TaTiW2 (Pmma)

This crystal was derived from TiW (Fd-3m) by rearranging the Ti and W atoms into a pattern of space group Pm-3m, then making a 2 + 2 superlattice of Ti and Ta (110) planes.

VASP relaxed the cell in r2SCAN, with PBE PAW potentials (Ti_sv, Ta_pv, W_sv), a 450 eV cutoff, Gaussian smearing of 0.1 eV. A copy was also relaxed with PBEsol (VASP) and the machine-learned potential PET-MAD-S 1.6.

Computing times, on virtual CPUs of a shared Intel Xeon server
Method | k-points | One run
r2SCAN (VASP) | 12×9×5 | 3.1 min on 4 CPUs
PBEsol (VASP) | 12×9×5 | 2.8 min on 4 CPUs
PET-MAD-S 1.6 | n/a | under 1 s on 1 CPU
One run is the wall time to compute the 8-atom cell from scratch, at fixed geometry with those k-points, plus any analysis of its bands, orbitals and charges, which differs between methods.

Optical values are for the mean permittivity over polarisations, from direct transitions, broadened by 0.1 eV or more, and lack excitons, local fields and phonons. They have a k-mesh of their own (18×14×8), which can leave them a few per cent off. Free electrons have Gaussian fillings of 0.2 eV here, and an assumed damping of 0.1 eV. In tests on known metals, the reflectance of orange or red light was typically 5 points off, but up to 30 in coloured ones such as copper and gold. In tests on known crystals, the index and extinction at 193 nm were typically 0.1 off, and at times 0.6. The density of states is a broadened average over interpolated bands, and can be 20% or more from the value at the Fermi level itself.

Property | Method and value
Formation energy (eV/atom) | r2SCAN gives 0.016, PBEsol gives −0.009, PET-MAD-S 1.6 gives −0.039
Volume per atom (Å³) | r2SCAN gives 16.43, PBEsol gives 16.06, PET-MAD-S 1.6 gives 16.47
Reflectance at 589 nm (%) | r2SCAN gives 44.9, PBEsol gives 50.0
Refractive index at 589 nm | r2SCAN gives 2.67, PBEsol gives 2.90
Extinction coefficient at 193 nm | r2SCAN gives 3.10, PBEsol gives 3.03
Bulk modulus (GPa) | PET-MAD-S 1.6 gives 193
Density of states within 0.4 eV of E_F (states/eV per atom) | r2SCAN gives 1.12, PBEsol gives 1.13

It has no band gap in r2SCAN, and the states at the Fermi level are mainly W d and Ti d.

At 0 K, PET-MAD-S 1.6 finds no imaginary vibration in a supercell of 64 atoms.

The crystal is orthorhombic, Pmma (No. 51), with a = 4.522 Å, b = 3.213 Å, c = 9.050 Å. Its sites are Ta 2f (3/4, 1/2, 0.129); Ti 2f (1/4, 1/2, 0.380); W 2e (1/4, 0, 0.126), 2e (1/4, 0, 0.622).